CaSc2In3 (P4/mmm)

The starting structure is a calculated one from the Alexandria database (agm003438932).

Method
Structure relaxed by r2SCAN in our DFT code. Relaxed separately: PBEsol (our DFT code).

Computing times, on virtual CPUs of a shared AMD EPYC server
Method | k-points | One run
r2SCAN (our DFT code) | 11×11×4 | 42 s on 1 CPU
PBEsol (our DFT code) | 11×11×4 | 35 s on 1 CPU
r2SCAN+SOC (our DFT code) | 11×11×4 | 63 s on 2 CPUs
TM (VASP) | 11×11×4 | not given
HISS (our DFT code) | 9×9×3 | 74 s on 4 CPUs
HSE06 (our DFT code) | 9×9×3 | 70 s on 4 CPUs
One run is the wall time to compute the 6-atom cell from scratch, at fixed geometry with those k-points, plus any analysis of its bands, orbitals and charges, which differs between methods.

The plasma energy is the unscreened one, from the bands' slopes on the Fermi surface, which was sampled on a fine grid of its own, and not on the k-mesh. It is not the plasmon's energy, which is shifted by transitions between bands. Among metals that have been measured, Drude fits to optical data mostly come within 10% of such values for simple and noble metals. They are up to about 40% lower for transition metals and their compounds, and lower still for strongly correlated ones. The mean over directions is a root mean square, and can be far from the value in any one direction: here the values in the basal plane and along c differ by a factor of up to 1.5. The product ρλ of resistivity and mean free path follows from the Fermi surface alone, which was sampled on a fine grid of its own, and not on the k-mesh. It assumes one mean free path λ for all electrons, and gives neither ρ nor λ by itself. The smaller it is, the less resistivity a thin film's or wire's surfaces add. As a guide to real films it is rough: among metals that have been measured, fits to resistivity against thickness match it for some, and are larger for most, at times tenfold. The mean over directions is a harmonic one, and can be far from the value in any one direction: here the values in the basal plane and along c differ by a factor of up to 2.2.

Structure
data_CaSc2In3
_symmetry_space_group_name_H-M 'P4/mmm'
_symmetry_Int_Tables_number 123
_cell_length_a 3.642
_cell_length_b 3.642
_cell_length_c 10.938
_cell_angle_alpha 90
_cell_angle_beta 90
_cell_angle_gamma 90
loop_
_atom_site_label
_atom_site_fract_x
_atom_site_fract_y
_atom_site_fract_z
Ca1 0 0 0
Sc1 0 0 0.3435
In1 0.5 0.5 0.5
In2 0.5 0.5 0.1893

Properties
Formation energy (eV/atom): r2SCAN gives −0.532, PBEsol gives −0.479
Volume per atom (Å³): r2SCAN gives 24.18, PBEsol gives 23.37
Drude plasma energy (mean over directions), in eV: r2SCAN gives 3.36, PBEsol gives 3.26
Resistivity times mean free path, ρλ (mean over directions), in 10⁻¹⁶ Ω m²: r2SCAN gives 19.9, PBEsol gives 19.3

It has no band gap in r2SCAN, and the states at the Fermi level are mainly Sc d and In p. It has none in HISS or HSE06 either.

Stability
At 0 K, the machine-learned potential PET-MAD-S 1.6 finds a vibration that is very soft or unstable.